Relaxed structures: NbMoN2

In NbMoN2, one Mo atom in 9 was replaced by Ti, Mn or W. All runs used one cell of 36 atoms, in which the atoms and the lattice relaxed.

NbMoN2 (P-6m2), relaxed in r2SCAN+rVV10:
{"group": "P-6m2", "cell": {"a": 2.934, "c": 5.519}, "sites": [["Mo", "1d", "1/3", "2/3", 0.5], ["N", "2g", 0, 0, 0.2554], ["Nb", "1e", "2/3", "1/3", 0]]}

Ti substituting for Mo in NbMoN2 (P-6m2), 1 in 9, relaxed in r2SCAN:
{"group": "R3m", "cell": {"a": 8.805, "c": 16.564}, "sites": [["Mo", "3a", 0, 0, 0.0556], ["Mo", "3a", 0, 0, 0.3889], ["Mo", "18c", 0.0001, 0.3334, 0.7222], ["N", "9b", 0.1105, 0.5552, 0.9742], ["N", "9b", 0.1107, 0.5554, 0.1369], ["N", "9b", 0.1109, 0.2219, 0.974], ["N", "9b", 0.111, 0.5555, 0.47], ["N", "9b", 0.111, 0.5555, 0.3076], ["N", "9b", 0.1111, 0.2222, 0.1373], ["Nb", "9b", 0.2213, 0.1106, 0.5561], ["Nb", "9b", 0.2219, 0.1109, 0.8885], ["Nb", "9b", 0.222, 0.444, 0.8888], ["Ti", "3a", 0, 0, 0.7221]]}

Ti substituting for Mo in NbMoN2 (P-6m2), 1 in 9, relaxed in PBEsol:
{"group": "R3m", "cell": {"a": 8.778, "c": 16.333}, "sites": [["Mo", "3a", 0, 0, 0.0557], ["Mo", "3a", 0, 0, 0.3889], ["Mo", "18c", 0.0003, 0.3333, 0.7222], ["N", "9b", 0.1104, 0.5552, 0.9741], ["N", "9b", 0.1106, 0.5553, 0.137], ["N", "9b", 0.111, 0.2219, 0.9739], ["N", "9b", 0.1111, 0.2221, 0.6408], ["N", "9b", 0.1111, 0.2221, 0.8036], ["N", "9b", 0.1111, 0.5555, 0.804], ["Nb", "9b", 0.2213, 0.1106, 0.556], ["Nb", "9b", 0.2219, 0.111, 0.8886], ["Nb", "9b", 0.222, 0.4441, 0.8888], ["Ti", "3a", 0, 0, 0.7221]]}

Ti substituting for Mo in NbMoN2 (P-6m2), 1 in 9, relaxed in r2SCAN+rVV10:
{"group": "R3m", "cell": {"a": 8.789, "c": 16.531}, "sites": [["Mo", "3a", 0, 0, 0.389], ["Mo", "3a", 0, 0, 0.7222], ["Mo", "18c", 0, 0.3334, 0.7222], ["N", "9b", 0.1105, 0.5552, 0.3075], ["N", "9b", 0.1107, 0.5554, 0.4703], ["N", "9b", 0.1109, 0.2219, 0.3073], ["N", "9b", 0.1111, 0.5555, 0.8034], ["N", "9b", 0.1111, 0.2222, 0.4706], ["N", "9b", 0.1111, 0.2222, 0.9743], ["Nb", "9b", 0.2213, 0.1107, 0.8894], ["Nb", "9b", 0.2219, 0.1109, 0.2219], ["Nb", "9b", 0.222, 0.444, 0.2221], ["Ti", "3a", 0, 0, 0.0554]]}

Mn substituting for Mo in NbMoN2 (P-6m2), 1 in 9, spin-polarized, relaxed in r2SCAN:
{"group": "R3m", "cell": {"a": 8.813, "c": 16.603}, "sites": [["Mn", "3a", 0, 0, 0.0552], ["Mo", "3a", 0, 0, 0.3889], ["Mo", "3a", 0, 0, 0.7229], ["Mo", "18c", 0.0022, 0.3337, 0.3888], ["N", "9b", 0.1015, 0.5507, 0.8051], ["N", "9b", 0.1019, 0.551, 0.6386], ["N", "9b", 0.1103, 0.2207, 0.3073], ["N", "9b", 0.1104, 0.5552, 0.3085], ["N", "9b", 0.1109, 0.2218, 0.8031], ["N", "9b", 0.1109, 0.2218, 0.4707], ["Nb", "9b", 0.2206, 0.1103, 0.8904], ["Nb", "9b", 0.2208, 0.1104, 0.2202], ["Nb", "9b", 0.2219, 0.111, 0.5562]]}

Mn substituting for Mo in NbMoN2 (P-6m2), 1 in 9, spin-polarized, relaxed in PBEsol:
{"group": "R3m", "cell": {"a": 8.782, "c": 16.35}, "sites": [["Mn", "3a", 0, 0, 0.7215], ["Mo", "3a", 0, 0, 0.0558], ["Mo", "3a", 0, 0, 0.3896], ["Mo", "18c", 0.0011, 0.3337, 0.0555], ["N", "9b", 0.1031, 0.5516, 0.4715], ["N", "9b", 0.1033, 0.5517, 0.3055], ["N", "9b", 0.1102, 0.2205, 0.974], ["N", "9b", 0.1106, 0.5553, 0.9749], ["N", "9b", 0.1108, 0.2217, 0.4701], ["N", "9b", 0.111, 0.2221, 0.1373], ["Nb", "9b", 0.2207, 0.1104, 0.8868], ["Nb", "9b", 0.2208, 0.1104, 0.5569], ["Nb", "9b", 0.2218, 0.1109, 0.223]]}

Mn substituting for Mo in NbMoN2 (P-6m2), 1 in 9, spin-polarized, relaxed in r2SCAN+rVV10:
{"group": "R3m", "cell": {"a": 8.796, "c": 16.57}, "sites": [["Mn", "3a", 0, 0, 0.0552], ["Mo", "3a", 0, 0, 0.3889], ["Mo", "3a", 0, 0, 0.7229], ["Mo", "18c", 0.0021, 0.3337, 0.3888], ["N", "9b", 0.1018, 0.5509, 0.805], ["N", "9b", 0.1023, 0.5511, 0.6387], ["N", "9b", 0.1103, 0.2207, 0.3073], ["N", "9b", 0.1104, 0.5552, 0.3084], ["N", "9b", 0.1109, 0.2218, 0.8031], ["N", "9b", 0.1109, 0.2219, 0.4707], ["Nb", "9b", 0.2206, 0.1103, 0.8904], ["Nb", "9b", 0.2207, 0.1104, 0.2202], ["Nb", "9b", 0.222, 0.111, 0.5562]]}

W substituting for Mo in NbMoN2 (P-6m2), 1 in 9, relaxed in r2SCAN:
{"group": "R3m", "cell": {"a": 8.814, "c": 16.613}, "sites": [["Mo", "3a", 0, 0, 0.0556], ["Mo", "3a", 0, 0, 0.3886], ["Mo", "18c", 0.0001, 0.333, 0.3889], ["N", "9b", 0.1092, 0.2183, 0.6414], ["N", "9b", 0.1092, 0.2185, 0.8033], ["N", "9b", 0.1106, 0.5553, 0.1371], ["N", "9b", 0.1106, 0.5553, 0.6408], ["N", "9b", 0.111, 0.2219, 0.1372], ["N", "9b", 0.111, 0.5555, 0.9736], ["Nb", "9b", 0.2219, 0.4439, 0.5563], ["Nb", "9b", 0.2221, 0.4442, 0.2217], ["Nb", "9b", 0.2221, 0.4443, 0.8887], ["W", "3a", 0, 0, 0.7224]]}

W substituting for Mo in NbMoN2 (P-6m2), 1 in 9, relaxed in PBEsol:
{"group": "R3m", "cell": {"a": 8.792, "c": 16.366}, "sites": [["Mo", "3a", 0, 0, 0.0556], ["Mo", "3a", 0, 0, 0.3886], ["Mo", "18c", 0.0005, 0.3338, 0.0556], ["N", "9b", 0.1093, 0.2187, 0.641], ["N", "9b", 0.1095, 0.2189, 0.8036], ["N", "9b", 0.1105, 0.5552, 0.6407], ["N", "9b", 0.1105, 0.5553, 0.1372], ["N", "9b", 0.111, 0.222, 0.1372], ["N", "9b", 0.111, 0.5555, 0.9735], ["Nb", "9b", 0.2219, 0.4438, 0.5564], ["Nb", "9b", 0.2221, 0.4442, 0.8887], ["Nb", "9b", 0.2221, 0.4442, 0.2216], ["W", "3a", 0, 0, 0.7225]]}

W substituting for Mo in NbMoN2 (P-6m2), 1 in 9, relaxed in r2SCAN+rVV10:
{"group": "R3m", "cell": {"a": 8.798, "c": 16.58}, "sites": [["Mo", "3a", 0, 0, 0.3889], ["Mo", "3a", 0, 0, 0.7219], ["Mo", "18c", 0.0001, 0.333, 0.7222], ["N", "9b", 0.1092, 0.2184, 0.9747], ["N", "9b", 0.1093, 0.2186, 0.1366], ["N", "9b", 0.1105, 0.5553, 0.4705], ["N", "9b", 0.1106, 0.5553, 0.9741], ["N", "9b", 0.111, 0.222, 0.4705], ["N", "9b", 0.111, 0.5555, 0.307], ["Nb", "9b", 0.2219, 0.4439, 0.8896], ["Nb", "9b", 0.2221, 0.4442, 0.555], ["Nb", "9b", 0.2221, 0.4442, 0.222], ["W", "3a", 0, 0, 0.0558]]}
